Relaxed structures: Mg2NF

In Mg2NF, a fraction x of the F atoms was replaced by H. Every composition used one cell of 16 atoms with 4 of these sites, and the atoms and the lattice relaxed.

Mg2NF (Fd-3m), unstable to distortion according to a learned potential, relaxed in HSE06 (VASP):
{"group": "Fd-3m", "origin": 2, "cell": {"a": 8.895}, "sites": [["F", "16d", 0, 0, 0.5], ["Mg", "32e", 0.0169, 0.0169, 0.2331], ["N", "16c", 0, 0, 0]]}

Mg2NF (Fd-3m), unstable to distortion according to a learned potential, relaxed in SCAN+rVV10 (VASP):
{"group": "Fd-3m", "origin": 2, "cell": {"a": 8.845}, "sites": [["F", "16d", 0, 0, 0.5], ["Mg", "32e", 0.0164, 0.0164, 0.2336], ["N", "16c", 0, 0, 0]]}

Mg8N4HF3 (R-3m), unstable to distortion according to a learned potential, relaxed in PBEsol (GPAW):
{"group": "R-3m", "cell": {"a": 6.292, "c": 15.441}, "sites": [["F", "9e", 0, 0.5, 0], ["H", "3b", 0, 0, 0.5], ["Mg", "6c", 0, 0, 0.2338], ["Mg", "18h", 0.0431, 0.5215, 0.7552], ["N", "3a", 0, 0, 0], ["N", "9d", 0, 0.5, 0.5]]}

Mg8N4HF3 (R-3m), unstable to distortion according to a learned potential, relaxed in r2SCAN (VASP):
{"group": "R-3m", "cell": {"a": 6.283, "c": 15.408}, "sites": [["F", "9e", 0, 0.5, 0], ["H", "3b", 0, 0, 0.5], ["Mg", "6c", 0, 0, 0.2334], ["Mg", "18h", 0.0445, 0.5222, 0.7554], ["N", "3a", 0, 0, 0], ["N", "9d", 0, 0.5, 0.5]]}

Mg4N2HF (Imma), unstable to distortion according to a learned potential, relaxed in PBEsol (GPAW):
{"group": "Imma", "cell": {"a": 6.282, "b": 6.292, "c": 8.949}, "sites": [["F", "4c", 0.25, 0.25, 0.25], ["H", "4a", 0, 0, 0], ["Mg", "8h", 0, 0.0312, 0.733], ["Mg", "8i", 0.2184, 0.25, 0.5166], ["N", "4b", 0, 0, 0.5], ["N", "4d", 0.25, 0.25, 0.75]]}

Mg4N2HF (Imma), unstable to distortion according to a learned potential, relaxed in r2SCAN (VASP):
{"group": "Imma", "cell": {"a": 6.27, "b": 6.277, "c": 8.947}, "sites": [["F", "4c", 0.25, 0.25, 0.25], ["H", "4a", 0, 0, 0], ["Mg", "8h", 0, 0.0319, 0.7322], ["Mg", "8i", 0.2174, 0.25, 0.5174], ["N", "4b", 0, 0, 0.5], ["N", "4d", 0.25, 0.25, 0.75]]}

Mg4N2HF (Imma), unstable to distortion according to a learned potential, relaxed in SCAN+rVV10 (VASP):
{"group": "Imma", "cell": {"a": 6.246, "b": 6.251, "c": 8.921}, "sites": [["F", "4c", 0.25, 0.25, 0.25], ["H", "4a", 0, 0, 0], ["Mg", "8h", 0, 0.0314, 0.7323], ["Mg", "8i", 0.2178, 0.25, 0.5174], ["N", "4b", 0, 0, 0.5], ["N", "4d", 0.25, 0.25, 0.75]]}

Mg8N4H3F (R-3m), unstable to distortion according to a learned potential, relaxed in PBEsol (GPAW):
{"group": "R-3m", "cell": {"a": 6.304, "c": 15.447}, "sites": [["F", "3a", 0, 0, 0], ["H", "9d", 0, 0.5, 0.5], ["Mg", "6c", 0, 0, 0.2659], ["Mg", "18h", 0.0425, 0.5212, 0.2556], ["N", "3b", 0, 0, 0.5], ["N", "9e", 0, 0.5, 0]]}

Mg8N4H3F (R-3m), unstable to distortion according to a learned potential, relaxed in r2SCAN (VASP):
{"group": "R-3m", "cell": {"a": 6.295, "c": 15.43}, "sites": [["F", "3a", 0, 0, 0], ["H", "9d", 0, 0.5, 0.5], ["Mg", "6c", 0, 0, 0.2666], ["Mg", "18h", 0.0439, 0.522, 0.2558], ["N", "3b", 0, 0, 0.5], ["N", "9e", 0, 0.5, 0]]}

Mg2NH (Fd-3m), unstable to distortion according to a learned potential, relaxed in PBEsol (GPAW):
{"group": "Fd-3m", "origin": 2, "cell": {"a": 8.918}, "sites": [["H", "16d", 0, 0, 0.5], ["Mg", "32e", 0.0158, 0.0158, 0.2342], ["N", "16c", 0, 0, 0]]}

Mg2NH (Fd-3m), unstable to distortion according to a learned potential, relaxed in r2SCAN (VASP):
{"group": "Fd-3m", "origin": 2, "cell": {"a": 8.909}, "sites": [["H", "16d", 0, 0, 0.5], ["Mg", "32e", 0.0165, 0.0165, 0.2335], ["N", "16c", 0, 0, 0]]}

Mg2NH (Fd-3m), unstable to distortion according to a learned potential, relaxed in SCAN+rVV10 (VASP):
{"group": "Fd-3m", "origin": 2, "cell": {"a": 8.879}, "sites": [["H", "16d", 0, 0, 0.5], ["Mg", "32e", 0.0164, 0.0164, 0.2336], ["N", "16c", 0, 0, 0]]}
